Crystal record: KCuWCl6 (F-43m)

KCuWCl6 was modelled from KNaWCl6 (F-43m; itself made from K2MoCl6 by substitution) by replacing Na by Cu.

How was it computed?
The geometry is from PBEsol (VASP, 520 eV cutoff) under symmetry constraints. Values from the machine-learned potential SevenNet-0 follow a separate relaxation.

Computing times, on virtual CPUs of a shared server
Method | k-points | One run
PBEsol (VASP) | 6×6×6 | 4 min on 1 CPU
SevenNet-0 | n/a | under 1 s on 1 CPU
One run is the wall time to compute the 9-atom cell from scratch, at fixed geometry with those k-points, plus any analysis of its bands, orbitals and charges, which differs between methods.

A machine-learned potential finds that this structure, once disturbed, distorts and gains at least 200 meV per atom. The density of states is a broadened average over interpolated bands, and can be 20% or more from the value at the Fermi level itself.

What does the calculation predict?
Property | PBEsol | SevenNet-0
Formation energy (eV/atom) | −0.767 | −0.909
Volume per atom (Å³) | 23.53 | 26.49
Density of states at E_F (states/eV per atom) | 0.71 | n/a

It has no band gap in PBEsol, and the states at the Fermi level are mainly W d.

What is known of its stability?
At 0 K, SevenNet-0 finds it unstable, with imaginary vibration at the zone centre (down to 86i cm⁻¹).

Where are the atoms?
Cubic, F-43m (No. 216), with a = 9.461 Å
Cu 4c (1/4, 1/4, 1/4)
Cl 24f (0, 0, 0.246)
K 4d (1/4, 1/4, 3/4)
W 4a (0, 0, 0)